Trigonal In2Cu3 from first principles

This crystal was modelled from Rh2Cu3 (R-3m) by replacing Rh by Co, then replacing Co by In.

Method
Our DFT code relaxed the cell in r2SCAN, with our DFT code's soft PAW datasets, plane waves to 500 eV, Gaussian smearing of 0.1 eV. A copy was also relaxed with the hybrid HSE06 (our DFT code), PBEsol (VASP) and the machine-learned potential PET-OMat-S.

Computing times, on virtual CPUs of a shared AMD EPYC server
Method | k-points | One run
r2SCAN (our DFT code) | 15×15×15 | 2.8 min on 1 CPU
r2SCAN (VASP) | 15×15×15 | not given
PBEsol (VASP) | 15×15×15 | not given
mBEEF (VASP) | 15×15×15 | not given
r2SCAN+rVV10 (our DFT code) | 15×15×15 | 2.3 min on 2 CPUs
HSE12s (our DFT code) | 12×12×12 | 63 s on 16 CPUs
HSE06 (our DFT code) | 12×12×12 | 60 s on 16 CPUs
PET-OMat-S | n/a | under 1 s on 1 CPU
One run is the wall time to compute the 5-atom cell from scratch, at fixed geometry with those k-points, plus any analysis of its bands, orbitals and charges, which differs between methods.

A machine-learned potential finds that this structure, once disturbed, distorts and gains at least 186 meV per atom. HSE06 tends to make a metal's bands too wide and its moments too large, so a GGA is often nearer to measurement. The density of states is a broadened average over interpolated bands, and can be 20% or more from the value at the Fermi level itself.

Properties
Formation energy (eV/atom): r2SCAN gives 0.257, HSE06 gives 0.200, PBEsol gives 0.252, PET-OMat-S gives 0.227
Volume per atom (Å³): r2SCAN gives 16.99, HSE06 gives 17.47, PBEsol gives 16.65, PET-OMat-S gives 17.34
Bulk modulus (GPa): PET-OMat-S gives 73
Density of states at E_F (states/eV per atom): r2SCAN gives 0.35, HSE06 gives 0.32, PBEsol gives 0.36

It has no band gap in r2SCAN. It has none in HSE12s or HSE06 either.

Stability
At 0 K, PET-OMat-S finds it unstable, with imaginary vibration in a supercell of 80 atoms (down to 56i cm⁻¹). In r2SCAN it is unstable against its elements.

Structure
The crystal is trigonal (R-3m). Its primitive cell in extended XYZ format, in Å:
5
Lattice="-3.0016 0 0 1.5008 -2.5995 0 1.5008 0.8665 10.8852" pbc="T T T"
Cu 0 0 0
Cu -1.501 -0.866 1.752
Cu 1.501 -0.867 9.133
In 0 0 6.956
In 0 -1.733 3.929